Relaxed structures: ZnAuGe2

Films of ZnAuGe2 with (100) faces were cut to different thicknesses. Each has the bulk's composition, and bare surfaces. Indices refer to the conventional cell of the ordered crystal (Pmn21). The in-plane lattice was held at the bulk's, and all atoms relaxed.

ZnAuGe2 (Pmn21), relaxed in PBE (GPAW):
{"group": "Pmn2_1", "cell": {"a": 4.003, "b": 6.515, "c": 5.828}, "sites": [["Au", "2a", 0, 0.7586, 0.8452], ["Ge", "2a", 0, 0.3966, 0.0888], ["Ge", "2a", 0, 0.9224, 0.4028], ["Zn", "2a", 0, 0.2745, 0.6632]]}

The (100) surface of ZnAuGe2 (Pmn21), 4.0 Å film, relaxed in PBE (GPAW):
8
Lattice="6.5153 0 0 0 5.8275 0 0 0 15.0073" pbc="T T F"
Ge 3.258 2.914 5.99
Ge 0 0 6.349
Au 1.798 1.457 7.503
Zn 4.736 1.457 7.504
Zn 1.78 4.371 7.503
Au 4.718 4.371 7.504
Ge 0 2.914 8.659
Ge 3.257 0 9.017

The (100) surface of ZnAuGe2 (Pmn21), 6.0 Å film, relaxed in PBE (GPAW):
12
Lattice="6.5153 0 0 0 5.8275 0 0 0 17.0145" pbc="T T F"
Ge 6.221 4.007 6.07
Zn 6.081 0.751 6.599
Ge 4.15 2.574 6.603
Au 1.607 2.446 6.758
Ge 1.418 0.464 8.507
Au 4.117 0.703 8.507
Zn 2.714 4.152 8.507
Ge 5.425 4.262 8.507
Au 1.607 2.446 10.257
Zn 6.081 0.751 10.416
Ge 4.15 2.574 10.412
Ge 6.221 4.007 10.944

The (100) surface of ZnAuGe2 (Pmn21), 8.0 Å film, relaxed in PBE (GPAW):
16
Lattice="6.5153 0 0 0 5.8275 0 0 0 19.0218" pbc="T T F"
Ge 3.431 2.643 6.208
Ge 6.086 5.3 6.402
Au 1.103 1.596 6.688
Zn 1.58 4.144 7.504
Zn 5.293 1.844 7.765
Au 4.146 4.404 8.088
Ge 2.908 0.865 8.442
Ge 6.375 5.429 9.148
Ge 0.141 2.516 9.874
Ge 3.608 3.779 10.579
Au 2.369 1.49 10.934
Zn 1.223 4.758 11.256
Zn 4.936 1.23 11.518
Au 5.412 4.51 12.333
Ge 0.429 2.386 12.62
Ge 3.084 5.556 12.814
